Crystal record: Ti2HfZrTa2C6 (C2)

This crystal was modelled from TiZrTaC3 (Imm2; itself made from TaC by substitution) by replacing 50% of the Zr by Hf in an ordered pattern.

How was it computed?
VASP relaxed the cell in r2SCAN, with PBE PAW potentials (C, Ti_sv, Zr_sv, Hf_pv, Ta_pv), a 520 eV cutoff, Gaussian smearing of 0.1 eV. A copy was also relaxed with PBEsol (VASP) and the machine-learned potential PET-OMat-S.

Computing times, on virtual CPUs of a shared server
Method | k-points | One run
r2SCAN (VASP) | 7×7×6 | not given
r2SCAN (GPAW) | 7×7×6 | 7.7 min on 8 CPUs
PBEsol (VASP) | 7×7×6 | not given
rSCAN (VASP) | 7×7×6 | not given
PET-OMat-S | n/a | under 1 s on 1 CPU
One run is the wall time to compute the 12-atom cell from scratch, at fixed geometry with those k-points, plus any analysis of its bands, orbitals and charges, which differs between methods.

The density of states is a broadened average over interpolated bands, and can be 20% or more from the value at the Fermi level itself. The formation energy's elemental references include diamond-cubic C. The k-mesh alone can make changes of about 3% in the density of states, so its trend here is hardly resolved.

Where are the atoms?
data_Ti2HfZrTa2C6
_symmetry_space_group_name_H-M 'C2'
_symmetry_Int_Tables_number 5
_cell_length_a 5.511
_cell_length_b 9.531
_cell_length_c 5.508
_cell_angle_alpha 90
_cell_angle_beta 109.55
_cell_angle_gamma 90
loop_
_atom_site_label
_atom_site_fract_x
_atom_site_fract_y
_atom_site_fract_z
C1 0.2482 0.4936 0.2485
C2 0.2518 0.1669 0.2488
C3 0.2483 0.8391 0.2486
Ti1 0 0.8328 0.5
Ti2 0 0.3328 0
Hf1 0 0.6678 0
Zr1 0 0.1677 0.5
Ta1 0 0.9999 0
Ta2 0 0.4997 0.5

What does the calculation predict?
Property | Method and value
Formation energy (eV/atom) | r2SCAN gives −0.989, PBEsol gives −0.876, PET-OMat-S gives −0.853
Volume per atom (Å³) | r2SCAN gives 11.36, PBEsol gives 11.12, PET-OMat-S gives 11.40
Bulk modulus (GPa) | PET-OMat-S gives 256
Density of states within 0.4 eV of E_F (states/eV per atom) | r2SCAN gives 0.24, PBEsol gives 0.26

It has no band gap in r2SCAN.

What is known of its stability?
At 0 K, PET-OMat-S finds no imaginary vibration at the zone centre.